Relaxed structures: AlB2N3

Hydrostatic pressure was applied to AlB2N3. The atoms and the lattice relaxed at each pressure.

AlB2N3 (Cm), at 4 GPa, relaxed in r2SCAN+rVV10 (VASP):
{"group": "Cm", "cell": {"a": 5.654, "b": 2.62, "c": 6.949, "beta": 101.55}, "sites": [["Al", "2a", 0.2615, 0, 0.6866], ["B", "2a", 0.0392, 0, 0.0066], ["B", "2a", 0.1432, 0.5, 0.3221], ["N", "2a", 0.0739, 0.5, 0.1068], ["N", "2a", 0.1779, 0, 0.4203], ["N", "2a", 0.4746, 0.5, 0.79]]}

AlB2N3 (Cm), at 4 GPa, relaxed in rev-vdW-DF2 (Quantum ESPRESSO):
{"group": "Cm", "cell": {"a": 5.685, "b": 2.63, "c": 6.975, "beta": 101.06}, "sites": [["Al", "2a", 0.2615, 0, 0.6864], ["B", "2a", 0.0379, 0, 0.007], ["B", "2a", 0.1437, 0.5, 0.3217], ["N", "2a", 0.0737, 0.5, 0.107], ["N", "2a", 0.1794, 0, 0.4195], ["N", "2a", 0.474, 0.5, 0.791]]}

AlB2N3 (Cm), at 4 GPa, relaxed in LDA (SIESTA):
{"group": "Cm", "cell": {"a": 5.573, "b": 2.615, "c": 6.875, "beta": 99.52}, "sites": [["Al", "2a", 0.2626, 0, 0.6859], ["B", "2a", 0.0334, 0, 0.0074], ["B", "2a", 0.1454, 0.5, 0.322], ["N", "2a", 0.072, 0.5, 0.107], ["N", "2a", 0.1859, 0, 0.4196], ["N", "2a", 0.471, 0.5, 0.7905]]}

AlB2N3 (Cm), at 8 GPa, relaxed in r2SCAN+rVV10 (VASP):
{"group": "Cm", "cell": {"a": 5.588, "b": 2.611, "c": 6.881, "beta": 100.1}, "sites": [["Al", "2a", 0.2623, 0, 0.6862], ["B", "2a", 0.0352, 0, 0.0071], ["B", "2a", 0.1449, 0.5, 0.3219], ["N", "2a", 0.0721, 0.5, 0.107], ["N", "2a", 0.1833, 0, 0.4199], ["N", "2a", 0.4724, 0.5, 0.7904]]}

AlB2N3 (Cm), at 8 GPa, relaxed in rev-vdW-DF2 (Quantum ESPRESSO):
{"group": "Cm", "cell": {"a": 5.612, "b": 2.621, "c": 6.898, "beta": 99.38}, "sites": [["Al", "2a", 0.2626, 0, 0.6859], ["B", "2a", 0.0333, 0, 0.0076], ["B", "2a", 0.1456, 0.5, 0.3215], ["N", "2a", 0.0717, 0.5, 0.1072], ["N", "2a", 0.1856, 0, 0.4188], ["N", "2a", 0.4715, 0.5, 0.7914]]}

AlB2N3 (Cm), at 8 GPa, relaxed in LDA (SIESTA):
{"group": "Cm", "cell": {"a": 5.501, "b": 2.607, "c": 6.797, "beta": 97.74}, "sites": [["Al", "2a", 0.2638, 0, 0.6853], ["B", "2a", 0.0282, 0, 0.0082], ["B", "2a", 0.1469, 0.5, 0.3219], ["N", "2a", 0.0707, 0.5, 0.1073], ["N", "2a", 0.1925, 0, 0.4187], ["N", "2a", 0.4681, 0.5, 0.791]]}

AlB2N3 (Cm), at 12 GPa, relaxed in r2SCAN+rVV10 (VASP):
{"group": "Cm", "cell": {"a": 5.527, "b": 2.603, "c": 6.819, "beta": 98.77}, "sites": [["Al", "2a", 0.2629, 0, 0.6858], ["B", "2a", 0.0316, 0, 0.0076], ["B", "2a", 0.1464, 0.5, 0.3218], ["N", "2a", 0.071, 0.5, 0.1072], ["N", "2a", 0.1882, 0, 0.4193], ["N", "2a", 0.4701, 0.5, 0.7908]]}

AlB2N3 (Cm), at 12 GPa, relaxed in rev-vdW-DF2 (Quantum ESPRESSO):
{"group": "Cm", "cell": {"a": 5.546, "b": 2.612, "c": 6.833, "beta": 98.01}, "sites": [["Al", "2a", 0.2634, 0, 0.6854], ["B", "2a", 0.0296, 0, 0.0082], ["B", "2a", 0.1468, 0.5, 0.3214], ["N", "2a", 0.0709, 0.5, 0.1074], ["N", "2a", 0.1904, 0, 0.4182], ["N", "2a", 0.4691, 0.5, 0.7919]]}

AlB2N3 (Cm), at 12 GPa, relaxed in LDA (SIESTA):
{"group": "Cm", "cell": {"a": 5.434, "b": 2.599, "c": 6.734, "beta": 96.28}, "sites": [["Al", "2a", 0.2654, 0, 0.6847], ["B", "2a", 0.0237, 0, 0.0091], ["B", "2a", 0.1474, 0.5, 0.3218], ["N", "2a", 0.0698, 0.5, 0.1075], ["N", "2a", 0.1978, 0, 0.4178], ["N", "2a", 0.4661, 0.5, 0.7916]]}

AlB2N3 (Cm), at 16 GPa, relaxed in r2SCAN+rVV10 (VASP):
{"group": "Cm", "cell": {"a": 5.471, "b": 2.595, "c": 6.764, "beta": 97.6}, "sites": [["Al", "2a", 0.2635, 0, 0.6853], ["B", "2a", 0.0283, 0, 0.0082], ["B", "2a", 0.1476, 0.5, 0.3217], ["N", "2a", 0.0703, 0.5, 0.1074], ["N", "2a", 0.1925, 0, 0.4186], ["N", "2a", 0.4681, 0.5, 0.7913]]}

AlB2N3 (Cm), at 16 GPa, relaxed in rev-vdW-DF2 (Quantum ESPRESSO):
{"group": "Cm", "cell": {"a": 5.484, "b": 2.604, "c": 6.773, "beta": 96.67}, "sites": [["Al", "2a", 0.2643, 0, 0.6848], ["B", "2a", 0.0258, 0, 0.009], ["B", "2a", 0.1479, 0.5, 0.3212], ["N", "2a", 0.0703, 0.5, 0.1076], ["N", "2a", 0.195, 0, 0.4174], ["N", "2a", 0.4669, 0.5, 0.7924]]}

AlB2N3 (Cm), at 16 GPa, relaxed in LDA (SIESTA):
{"group": "Cm", "cell": {"a": 5.368, "b": 2.591, "c": 6.68, "beta": 95.05}, "sites": [["Al", "2a", 0.2667, 0, 0.6841], ["B", "2a", 0.0197, 0, 0.0099], ["B", "2a", 0.1474, 0.5, 0.3218], ["N", "2a", 0.0698, 0.5, 0.1076], ["N", "2a", 0.2024, 0, 0.4168], ["N", "2a", 0.4642, 0.5, 0.7921]]}
